Relaxed structures: Mn4Co3Ni

In Mn4Co3Ni, every Co atom was replaced by Fe or Pd. Each began in the structure of Mn4Co3Ni, and the atoms and the lattice relaxed within its symmetry.

Mn4Co3Ni (I4/mmm), spin-polarized, relaxed in PBEsol (VASP):
{"group": "I4/mmm", "cell": {"a": 4.001, "c": 11.315}, "sites": [["Co", "2a", 0, 0, 0], ["Co", "4e", 0, 0, 0.25], ["Mn", "8g", 0, 0.5, 0.1264], ["Ni", "2b", 0, 0, 0.5]]}

Mn4Co3Ni (I4/mmm), spin-polarized, relaxed in rVV10 (our DFT code):
{"group": "I4/mmm", "cell": {"a": 4.078, "c": 11.536}, "sites": [["Co", "2a", 0, 0, 0], ["Co", "4e", 0, 0, 0.25], ["Mn", "8g", 0, 0.5, 0.1265], ["Ni", "2b", 0, 0, 0.5]]}

Mn4Fe3Ni (I4/mmm), spin-polarized, relaxed in rVV10 (our DFT code):
{"group": "I4/mmm", "cell": {"a": 4.034, "c": 11.409}, "sites": [["Fe", "2a", 0, 0, 0], ["Fe", "4e", 0, 0, 0.2509], ["Mn", "8g", 0, 0.5, 0.1273], ["Ni", "2b", 0, 0, 0.5]]}

Mn4Fe3Ni (I4/mmm), spin-polarized, relaxed in r2SCAN (our DFT code):
{"group": "I4/mmm", "cell": {"a": 4.08, "c": 11.445}, "sites": [["Fe", "2a", 0, 0, 0], ["Fe", "4e", 0, 0, 0.2505], ["Mn", "8g", 0, 0.5, 0.1245], ["Ni", "2b", 0, 0, 0.5]]}

Mn4Pd3Ni (I4/mmm), spin-polarized, relaxed in PBEsol (VASP):
{"group": "I4/mmm", "cell": {"a": 4.079, "c": 13.279}, "sites": [["Mn", "8g", 0, 0.5, 0.1209], ["Ni", "2b", 0, 0, 0.5], ["Pd", "2a", 0, 0, 0], ["Pd", "4e", 0, 0, 0.2507]]}

Mn4Pd3Ni (I4/mmm), spin-polarized, relaxed in rVV10 (our DFT code):
{"group": "I4/mmm", "cell": {"a": 4.195, "c": 13.372}, "sites": [["Mn", "8g", 0, 0.5, 0.1206], ["Ni", "2b", 0, 0, 0.5], ["Pd", "2a", 0, 0, 0], ["Pd", "4e", 0, 0, 0.2511]]}

Mn4Pd3Ni (I4/mmm), spin-polarized, relaxed in r2SCAN (our DFT code):
{"group": "I4/mmm", "cell": {"a": 4.189, "c": 13.155}, "sites": [["Mn", "8g", 0, 0.5, 0.1211], ["Ni", "2b", 0, 0, 0.5], ["Pd", "2a", 0, 0, 0], ["Pd", "4e", 0, 0, 0.2516]]}

Mn4Pd3Ni (I4/mmm), held on the lattice of Mn4Co3Ni, spin-polarized, relaxed in PBEsol (VASP):
{"group": "I4/mmm", "cell": {"a": 4.001, "c": 11.314}, "sites": [["Mn", "8g", 0, 0.5, 0.1202], ["Ni", "2b", 0, 0, 0.5], ["Pd", "2a", 0, 0, 0], ["Pd", "4e", 0, 0, 0.2516]]}

Mn4Pd3Ni (I4/mmm), held on the lattice of Mn4Co3Ni, spin-polarized, relaxed in rVV10 (our DFT code):
{"group": "I4/mmm", "cell": {"a": 4.078, "c": 11.536}, "sites": [["Mn", "8g", 0, 0.5, 0.1202], ["Ni", "2b", 0, 0, 0.5], ["Pd", "2a", 0, 0, 0], ["Pd", "4e", 0, 0, 0.2518]]}

Mn4Pd3Ni (I4/mmm), held on the lattice of Mn4Co3Ni, spin-polarized, relaxed in r2SCAN (our DFT code):
{"group": "I4/mmm", "cell": {"a": 4.048, "c": 11.444}, "sites": [["Mn", "8g", 0, 0.5, 0.1207], ["Ni", "2b", 0, 0, 0.5], ["Pd", "2a", 0, 0, 0], ["Pd", "4e", 0, 0, 0.2518]]}
